Relaxed structures: CdZnW2O8

Biaxial strain was applied to CdZnW2O8 in the (001) plane. Positive strain is tensile. Indices refer to the conventional cell of the ordered crystal (P2). The atoms and the rest of the lattice relaxed, so that the only stress is the imposed one.

CdZnW2O8 (P2), -1% biaxial strain in the (001) plane, relaxed in PBEsol (VASP):
{"group": "P2", "cell": {"a": 4.789, "b": 5.784, "c": 5.048, "beta": 91.1}, "sites": [["Cd", "1c", 0.5, 0.3219, 0], ["O", "2e", 0.2002, 0.0958, 0.1907], ["O", "2e", 0.2203, 0.8921, 0.6917], ["O", "2e", 0.2523, 0.3777, 0.6272], ["O", "2e", 0.2525, 0.6328, 0.1591], ["W", "1a", 0, 0.8211, 0], ["W", "1b", 0, 0.1739, 0.5], ["Zn", "1d", 0.5, 0.6863, 0.5]]}

CdZnW2O8 (P2), -2% biaxial strain in the (001) plane, relaxed in PBEsol (VASP):
{"group": "P2", "cell": {"a": 4.741, "b": 5.726, "c": 5.094, "beta": 91.26}, "sites": [["Cd", "1c", 0.5, 0.3221, 0], ["O", "2e", 0.2014, 0.0969, 0.1922], ["O", "2e", 0.2221, 0.8917, 0.6931], ["O", "2e", 0.2529, 0.6314, 0.1589], ["O", "2e", 0.2538, 0.3795, 0.6266], ["W", "1a", 0, 0.8222, 0], ["W", "1b", 0, 0.1731, 0.5], ["Zn", "1d", 0.5, 0.6835, 0.5]]}

CdZnW2O8 (P2), -3% biaxial strain in the (001) plane, relaxed in PBEsol (VASP):
{"group": "P2", "cell": {"a": 4.693, "b": 5.668, "c": 5.141, "beta": 91.48}, "sites": [["Cd", "1c", 0.5, 0.3221, 0], ["O", "2e", 0.2026, 0.098, 0.1941], ["O", "2e", 0.2241, 0.8912, 0.6948], ["O", "2e", 0.2533, 0.6301, 0.1592], ["O", "2e", 0.2553, 0.3811, 0.6264], ["W", "1a", 0, 0.8232, 0], ["W", "1b", 0, 0.1722, 0.5], ["Zn", "1d", 0.5, 0.6818, 0.5]]}

CdZnW2O8 (P2), -3% biaxial strain in the (001) plane, other dimensions held, relaxed in PBEsol (VASP):
{"group": "P2", "cell": {"a": 4.693, "b": 5.668, "c": 5.004, "beta": 90.99}, "sites": [["Cd", "1c", 0.5, 0.3203, 0], ["O", "2e", 0.2054, 0.0934, 0.1922], ["O", "2e", 0.2264, 0.8949, 0.6929], ["O", "2e", 0.2526, 0.6267, 0.1627], ["O", "2e", 0.253, 0.3854, 0.6292], ["W", "1a", 0, 0.8186, 0], ["W", "1b", 0, 0.176, 0.5], ["Zn", "1d", 0.5, 0.6843, 0.5]]}
